Relaxed structures: Hf5TaFe4

Films of Hf5TaFe4 were cut with (110) or (101) faces. Each has the bulk's composition, and bare surfaces. Indices refer to the conventional cell of the ordered crystal (P4/mmm). On the cubic axes of the simpler crystal in which Fe and Ta aren't told apart, (110) is of the type {110} and (101) is of the type {510}. The in-plane lattice was held at the bulk's, and all atoms relaxed.

Hf5TaFe4 (P4/mmm), relaxed in r2SCAN:
{"group": "P4/mmm", "cell": {"a": 3.13, "c": 16.535}, "sites": [["Fe", "2h", 0.5, 0.5, 0.0942], ["Fe", "2h", 0.5, 0.5, 0.2828], ["Hf", "1a", 0, 0, 0], ["Hf", "2g", 0, 0, 0.189], ["Hf", "2g", 0, 0, 0.3778], ["Ta", "1d", 0.5, 0.5, 0.5]]}

The (110) surface of Hf5TaFe4 (P4/mmm), 8.8 Å film, relaxed in r2SCAN:
40
Lattice="16.5346 0 0 0 4.4265 0 0 0 19.5928" pbc="T T F"
Hf 6.139 2.213 6.381
Hf 10.395 2.213 6.381
Hf 0 2.213 6.485
Hf 3.106 2.213 6.46
Hf 13.428 2.213 6.46
Ta 8.267 0 6.65
Fe 1.566 0 6.696
Fe 4.729 0 6.679
Fe 11.806 0 6.679
Fe 14.969 0 6.696
Ta 8.267 2.213 8.419
Fe 4.743 2.213 8.647
Fe 11.791 2.213 8.647
Hf 0 0 8.693
Hf 3.136 0 8.689
Hf 6.27 0 8.667
Hf 10.265 0 8.667
Hf 13.398 0 8.689
Fe 1.581 2.213 8.674
Fe 14.954 2.213 8.674
Fe 1.581 0 10.919
Fe 4.743 0 10.946
Fe 11.791 0 10.946
Fe 14.954 0 10.919
Hf 0 2.213 10.9
Hf 3.136 2.213 10.904
Hf 6.27 2.213 10.926
Hf 10.265 2.213 10.926
Hf 13.398 2.213 10.904
Ta 8.267 0 11.173
Fe 1.566 2.213 12.896
Fe 4.729 2.213 12.914
Ta 8.267 2.213 12.943
Fe 11.806 2.213 12.914
Fe 14.969 2.213 12.896
Hf 0 0 13.108
Hf 3.106 0 13.133
Hf 13.428 0 13.133
Hf 6.139 0 13.212
Hf 10.395 0 13.212

The (101) surface of Hf5TaFe4 (P4/mmm), 9.2 Å film, relaxed in r2SCAN:
30
Lattice="16.8282 0 0 0 3.13 0 0 0 21.5819" pbc="T T F"
Hf 10.076 0 6.652
Fe 1.107 1.565 6.719
Hf 13.073 0 7.336
Fe 4.377 1.565 7.291
Hf 16.246 0 7.648
Ta 7.981 1.565 7.835
Hf 2.499 0 8.156
Fe 11.339 1.565 8.41
Hf 5.562 0 8.774
Fe 14.331 1.565 8.968
Fe 0.592 1.565 9.498
Hf 9.553 0 9.746
Fe 3.7 1.565 10.07
Hf 12.585 0 10.359
Hf 15.653 0 10.791
Ta 7.239 1.565 10.791
Hf 1.892 0 11.223
Fe 10.777 1.565 11.512
Hf 4.924 0 11.835
Fe 13.886 1.565 12.084
Fe 0.147 1.565 12.614
Hf 8.915 0 12.808
Fe 3.138 1.565 13.172
Hf 11.979 0 13.426
Ta 6.496 1.565 13.746
Hf 15.059 0 13.934
Hf 1.404 0 14.246
Fe 10.1 1.565 14.291
Hf 4.402 0 14.93
Fe 13.37 1.565 14.862

The (101) surface of Hf5TaFe4 (P4/mmm), 9.2 Å film, relaxed in PBEsol:
30
Lattice="16.6295 0 0 0 3.108 0 0 0 21.5819" pbc="T T F"
Hf 9.973 0 6.641
Fe 1.129 1.554 6.8
Hf 12.93 0 7.344
Fe 4.397 1.554 7.372
Hf 16.064 0 7.688
Ta 7.853 1.554 7.768
Hf 2.507 0 8.216
Fe 11.177 1.554 8.379
Hf 5.552 0 8.851
Fe 14.159 1.554 8.964
Fe 0.607 1.554 9.527
Hf 9.402 0 9.686
Fe 3.711 1.554 10.122
Hf 12.415 0 10.335
Hf 15.468 0 10.791
Ta 7.153 1.554 10.791
Hf 1.892 0 11.247
Fe 10.595 1.554 11.46
Hf 4.904 0 11.896
Fe 13.7 1.554 12.055
Fe 0.148 1.554 12.618
Hf 8.755 0 12.731
Fe 3.13 1.554 13.203
Hf 11.799 0 13.366
Ta 6.453 1.554 13.814
Hf 14.872 0 13.894
Hf 1.376 0 14.238
Fe 9.909 1.554 14.21
Fe 13.178 1.554 14.782
Hf 4.334 0 14.94
